Relaxed structures: BaSi4O9

In BaSi4O9, one Si atom in 8 (4-fold site) was replaced by Be or Pb. All runs used one cell of 28 atoms, in which the atoms and the lattice relaxed.

Be substituting for Si (4-fold site) in BaSi4O9 (P-6c2), 1 in 8, spin-polarized, relaxed in HSE06:
28
Lattice="6.5116 -0.0206 0 -3.2737 5.6714 0 0 0 9.3481" pbc="T T T"
Ba 6.475 -0.006 0.175
O -0.751 2.591 1.017
O 1.471 3.752 0.981
O -0.72 5.006 1.014
Be 2.928 0.302 2.337
O 4.414 0.819 2.337
O 1.777 1.412 2.337
Si 4.862 2.361 2.337
Si 1.958 3.012 2.337
O 3.588 3.398 2.337
O -0.751 2.591 3.657
O 1.471 3.752 3.694
O -0.72 5.006 3.66
Ba 6.475 -0.006 4.499
Si 0.028 3.731 4.706
O 0.693 2.459 5.684
O -1.467 3.805 5.68
O 0.717 5.054 5.654
Si 3.65 0.188 7.011
O 2.139 0.803 7.011
O 4.695 1.452 7.011
Si 1.583 2.347 7.011
Si 4.498 3.085 7.011
O 2.869 3.354 7.011
O 0.693 2.459 8.338
O -1.467 3.805 8.342
O 0.717 5.054 8.368
Si 0.028 3.731 9.317

Be substituting for Si (4-fold site) in BaSi4O9 (P-6c2), 1 in 8, spin-polarized, relaxed in PBEsol:
28
Lattice="6.4904 -0.0053 0 -3.2497 5.6781 0 0 0 9.3157" pbc="T T T"
Si -0.013 3.786 0.004
Ba 0.031 0.03 0.216
O -0.731 2.526 0.993
O 1.472 3.765 0.985
O -0.687 5.012 1.037
Be 2.918 0.232 2.329
O 4.427 0.784 2.329
O 1.737 1.387 2.329
Si 4.864 2.337 2.329
Si 1.962 2.982 2.329
O 3.583 3.38 2.329
O -0.687 5.012 3.621
O -0.731 2.526 3.665
O 1.472 3.765 3.672
Ba 0.031 0.03 4.442
Si -0.013 3.786 4.654
O 0.677 2.496 5.649
O -1.483 3.853 5.648
O 0.751 5.07 5.638
Si 3.647 0.219 6.987
O 2.122 0.83 6.987
O 4.698 1.492 6.987
Si 1.567 2.387 6.987
Si 4.475 3.125 6.987
O 2.848 3.407 6.987
O 0.677 2.496 8.325
O -1.483 3.853 8.325
O 0.751 5.07 8.336

Be substituting for Si (4-fold site) in BaSi4O9 (P-6c2), 1 in 8, spin-polarized, relaxed in r2SCAN:
28
Lattice="6.5129 -0.0209 0 -3.2747 5.6629 0 0 0 9.3449" pbc="T T T"
Ba 6.504 -0.017 0.174
O -0.754 2.581 1.015
O 1.475 3.741 0.978
O -0.717 4.982 1.02
Be 2.925 0.267 2.336
O 4.42 0.801 2.336
O 1.772 1.399 2.336
Si 4.859 2.347 2.336
Si 1.958 3.002 2.336
O 3.59 3.389 2.336
O -0.754 2.581 3.657
O 1.475 3.741 3.694
O -0.717 4.982 3.653
Ba 6.504 -0.017 4.499
Si 0.025 3.738 4.697
O 0.684 2.464 5.682
O -1.473 3.812 5.677
O 0.719 5.054 5.652
Si 3.65 0.2 7.009
O 2.134 0.807 7.009
O 4.697 1.462 7.009
Si 1.574 2.353 7.009
Si 4.493 3.094 7.009
O 2.86 3.366 7.009
O 0.684 2.464 8.335
O -1.473 3.812 8.34
O 0.719 5.054 8.365
Si 0.025 3.738 9.32

Be substituting for Si (4-fold site) in BaSi4O9 (P-6c2), 1 in 8, spin-polarized, relaxed in r2SCAN+rVV10:
28
Lattice="6.4937 -0.0217 0 -3.2658 5.6431 0 0 0 9.3297" pbc="T T T"
Ba 6.488 -0.017 0.173
O -0.751 2.566 1.012
O 1.473 3.729 0.975
O -0.719 4.962 1.021
Be 2.914 0.258 2.332
O 4.409 0.787 2.332
O 1.759 1.389 2.332
Si 4.844 2.334 2.332
Si 1.952 2.991 2.332
O 3.581 3.38 2.332
O -0.719 4.962 3.644
O -0.751 2.566 3.653
O 1.473 3.729 3.69
Ba 6.488 -0.017 4.492
Si 0.024 3.726 4.69
O 0.724 5.038 5.641
O 0.677 2.451 5.672
O -1.472 3.808 5.665
Si 3.644 0.2 6.997
O 2.126 0.799 6.997
O 4.69 1.46 6.997
Si 1.566 2.344 6.997
Si 4.478 3.09 6.997
O 2.847 3.363 6.997
O 0.677 2.451 8.323
O -1.472 3.808 8.329
O 0.724 5.038 8.354
Si 0.024 3.726 9.305

Pb substituting for Si (4-fold site) in BaSi4O9 (P-6c2), 1 in 8, relaxed in HSE06:
28
Lattice="6.5336 0.1871 0 -3.1048 5.7126 0 0 0 9.5901" pbc="T T T"
O -0.835 5.125 0.737
O -0.581 2.648 1.021
O 1.488 4.085 1.096
O 4.957 1.004 2.398
O 1.779 1.694 2.398
Si 5.15 2.646 2.398
Si 2.072 3.269 2.398
O 3.72 3.459 2.398
Pb 0.034 5.8 2.398
O 1.488 4.085 3.699
O -0.581 2.648 3.774
O -0.835 5.125 4.059
Ba 6.452 0.289 4.817
Si 0.051 3.864 4.887
O 0.841 2.599 5.814
O -1.394 3.73 5.884
O 0.866 5.128 5.864
Si 3.666 0.255 7.193
O 2.173 0.915 7.193
O 4.766 1.525 7.193
Si 1.667 2.482 7.193
Si 4.59 3.188 7.193
O 2.975 3.45 7.193
O -1.394 3.73 8.501
O 0.866 5.128 8.521
O 0.841 2.599 8.572
Si 0.051 3.864 9.499
Ba 6.452 0.289 9.568

Pb substituting for Si (4-fold site) in BaSi4O9 (P-6c2), 1 in 8, relaxed in PBEsol:
28
Lattice="6.5241 0.1906 0 -3.0969 5.6993 0 0 0 9.6287" pbc="T T T"
O -0.849 5.127 0.725
O -0.574 2.635 1.016
O 1.49 4.089 1.097
O 5.002 0.981 2.407
O 1.74 1.675 2.407
Si 5.155 2.637 2.407
Si 2.063 3.255 2.407
O 3.716 3.444 2.407
Pb 0.051 5.776 2.407
O 1.49 4.089 3.717
O -0.574 2.635 3.798
O -0.849 5.127 4.089
Ba 6.434 0.307 4.829
Si 0.053 3.862 4.91
O 0.829 2.576 5.832
O -1.401 3.746 5.903
O 0.892 5.117 5.883
Si 3.672 0.254 7.221
O 2.163 0.896 7.221
O 4.78 1.526 7.221
Si 1.658 2.472 7.221
Si 4.584 3.195 7.221
O 2.962 3.457 7.221
O -1.401 3.746 8.54
O 0.829 2.576 8.611
O 0.892 5.117 8.56
Si 0.053 3.862 9.533
Ba 6.434 0.307 9.614

Pb substituting for Si (4-fold site) in BaSi4O9 (P-6c2), 1 in 8, relaxed in r2SCAN:
28
Lattice="6.5389 0.1877 0 -3.1068 5.7113 0 0 0 9.5977" pbc="T T T"
O -0.838 5.132 0.724
O -0.581 2.654 1.022
O 1.492 4.085 1.095
O 4.987 1.001 2.399
O 1.758 1.692 2.399
Si 5.159 2.646 2.399
Si 2.072 3.267 2.399
O 3.722 3.45 2.399
Pb 0.041 5.798 2.399
O 1.492 4.085 3.703
O -0.581 2.654 3.777
O -0.838 5.132 4.074
Ba 6.452 0.29 4.825
Si 0.053 3.864 4.893
O 0.841 2.595 5.818
O -1.396 3.731 5.889
O 0.871 5.124 5.871
Si 3.67 0.254 7.198
O 2.174 0.909 7.198
O 4.771 1.526 7.198
Si 1.667 2.478 7.198
Si 4.591 3.19 7.198
O 2.974 3.452 7.198
O -1.396 3.731 8.507
O 0.871 5.124 8.525
O 0.841 2.595 8.579
Si 0.053 3.864 9.503
Ba 6.452 0.29 9.571

Pb substituting for Si (4-fold site) in BaSi4O9 (P-6c2), 1 in 8, relaxed in r2SCAN+rVV10:
28
Lattice="6.5197 0.1864 0 -3.0982 5.6896 0 0 0 9.583" pbc="T T T"
O -0.837 5.12 0.72
O -0.579 2.643 1.018
O 1.488 4.072 1.092
O 4.982 0.988 2.396
O 1.741 1.681 2.396
Si 5.147 2.632 2.396
Si 2.064 3.253 2.396
O 3.712 3.438 2.396
Pb 0.041 5.776 2.396
O 1.488 4.072 3.7
O -0.579 2.643 3.774
O -0.837 5.12 4.072
Ba 6.431 0.286 4.821
Si 0.053 3.851 4.885
O 0.834 2.578 5.807
O -1.396 3.725 5.879
O 0.876 5.102 5.861
Si 3.663 0.251 7.187
O 2.163 0.896 7.187
O 4.764 1.52 7.187
Si 1.659 2.465 7.187
Si 4.576 3.182 7.187
O 2.96 3.444 7.187
O -1.396 3.725 8.496
O 0.876 5.102 8.514
O 0.834 2.578 8.568
Si 0.053 3.851 9.489
Ba 6.431 0.286 9.554
